Relaxed structures: VGeO4

A uniaxial stress strained VGeO4 along [001]. Positive strain is tensile. Indices refer to the conventional cell of the ordered crystal (I-4). The atoms and the rest of the lattice relaxed, so that the only stress is the imposed one.

VGeO4 (I-4), spin-polarized, relaxed in HSE06:
{"group": "I-4", "cell": {"a": 5.212, "c": 8.128}, "sites": [["Ge", "2a", 0, 0, 0], ["O", "8g", 0.1142, 0.2519, 0.8793], ["V", "2d", 0, 0.5, 0.75]]}

VGeO4 (I-4), spin-polarized, relaxed in HISS:
{"group": "I-4", "cell": {"a": 5.236, "c": 8.121}, "sites": [["Ge", "2a", 0, 0, 0], ["O", "8g", 0.1048, 0.2511, 0.8793], ["V", "2d", 0, 0.5, 0.75]]}

VGeO4 (I-4), -1% uniaxial strain along [001], spin-polarized, relaxed in HSE06:
{"group": "I-4", "cell": {"a": 5.234, "c": 8.053}, "sites": [["Ge", "2a", 0, 0, 0], ["O", "8g", 0.1143, 0.252, 0.8794], ["V", "2d", 0, 0.5, 0.75]]}

VGeO4 (I-4), -1% uniaxial strain along [001], spin-polarized, relaxed in PBEsol:
{"group": "I-4", "cell": {"a": 5.241, "c": 7.985}, "sites": [["Ge", "2a", 0, 0, 0], ["O", "8g", 0.1222, 0.2527, 0.8779], ["V", "2d", 0, 0.5, 0.75]]}

VGeO4 (I-4), -1% uniaxial strain along [001], spin-polarized, relaxed in r2SCAN:
{"group": "I-4", "cell": {"a": 5.15, "c": 8.049}, "sites": [["Ge", "2a", 0, 0, 0], ["O", "8g", 0.1289, 0.252, 0.8797], ["V", "2d", 0, 0.5, 0.75]]}

VGeO4 (I-4), -1% uniaxial strain along [001], spin-polarized, relaxed in HISS:
{"group": "I-4", "cell": {"a": 5.257, "c": 8.04}, "sites": [["Ge", "2a", 0, 0, 0], ["O", "8g", 0.1053, 0.2511, 0.8794], ["V", "2d", 0, 0.5, 0.75]]}

VGeO4 (I-4), -2% uniaxial strain along [001], spin-polarized, relaxed in HSE06:
{"group": "I-4", "cell": {"a": 5.255, "c": 7.971}, "sites": [["Ge", "2a", 0, 0, 0], ["O", "8g", 0.1146, 0.2521, 0.8796], ["V", "2d", 0, 0.5, 0.75]]}

VGeO4 (I-4), -2% uniaxial strain along [001], spin-polarized, relaxed in PBEsol:
{"group": "I-4", "cell": {"a": 5.263, "c": 7.904}, "sites": [["Ge", "2a", 0, 0, 0], ["O", "8g", 0.1223, 0.2527, 0.878], ["V", "2d", 0, 0.5, 0.75]]}

VGeO4 (I-4), -2% uniaxial strain along [001], spin-polarized, relaxed in r2SCAN:
{"group": "I-4", "cell": {"a": 5.173, "c": 7.967}, "sites": [["Ge", "2a", 0, 0, 0], ["O", "8g", 0.1289, 0.2521, 0.8798], ["V", "2d", 0, 0.5, 0.75]]}

VGeO4 (I-4), -2% uniaxial strain along [001], spin-polarized, relaxed in HISS:
{"group": "I-4", "cell": {"a": 5.278, "c": 7.959}, "sites": [["Ge", "2a", 0, 0, 0], ["O", "8g", 0.1058, 0.2511, 0.8795], ["V", "2d", 0, 0.5, 0.75]]}

VGeO4 (I-4), -3% uniaxial strain along [001], spin-polarized, relaxed in HSE06:
{"group": "I-4", "cell": {"a": 5.276, "c": 7.89}, "sites": [["Ge", "2a", 0, 0, 0], ["O", "8g", 0.115, 0.2522, 0.8797], ["V", "2d", 0, 0.5, 0.75]]}

VGeO4 (I-4), -3% uniaxial strain along [001], spin-polarized, relaxed in PBEsol:
{"group": "I-4", "cell": {"a": 5.285, "c": 7.823}, "sites": [["Ge", "2a", 0, 0, 0], ["O", "8g", 0.1225, 0.2528, 0.8781], ["V", "2d", 0, 0.5, 0.75]]}

VGeO4 (I-4), -3% uniaxial strain along [001], spin-polarized, relaxed in r2SCAN:
{"group": "I-4", "cell": {"a": 5.196, "c": 7.886}, "sites": [["Ge", "2a", 0, 0, 0], ["O", "8g", 0.129, 0.2522, 0.88], ["V", "2d", 0, 0.5, 0.75]]}

VGeO4 (I-4), -3% uniaxial strain along [001], spin-polarized, relaxed in HISS:
{"group": "I-4", "cell": {"a": 5.298, "c": 7.878}, "sites": [["Ge", "2a", 0, 0, 0], ["O", "8g", 0.1063, 0.2512, 0.8796], ["V", "2d", 0, 0.5, 0.75]]}

VGeO4 (I-4), -3% uniaxial strain along [001], other dimensions held, spin-polarized, relaxed in HSE06:
{"group": "I-4", "cell": {"a": 5.213, "c": 7.89}, "sites": [["Ge", "2a", 0, 0, 0], ["O", "8g", 0.1224, 0.2522, 0.8797], ["V", "2d", 0, 0.5, 0.75]]}

VGeO4 (I-4), -3% uniaxial strain along [001], other dimensions held, spin-polarized, relaxed in PBEsol:
{"group": "I-4", "cell": {"a": 5.218, "c": 7.823}, "sites": [["Ge", "2a", 0, 0, 0], ["O", "8g", 0.1301, 0.253, 0.8782], ["V", "2d", 0, 0.5, 0.75]]}

VGeO4 (I-4), -3% uniaxial strain along [001], other dimensions held, spin-polarized, relaxed in r2SCAN:
{"group": "I-4", "cell": {"a": 5.127, "c": 7.886}, "sites": [["Ge", "2a", 0, 0, 0], ["O", "8g", 0.1368, 0.2524, 0.8801], ["V", "2d", 0, 0.5, 0.75]]}

VGeO4 (I-4), -3% uniaxial strain along [001], other dimensions held, spin-polarized, relaxed in HISS:
{"group": "I-4", "cell": {"a": 5.236, "c": 7.878}, "sites": [["Ge", "2a", 0, 0, 0], ["O", "8g", 0.1138, 0.2516, 0.8799], ["V", "2d", 0, 0.5, 0.75]]}
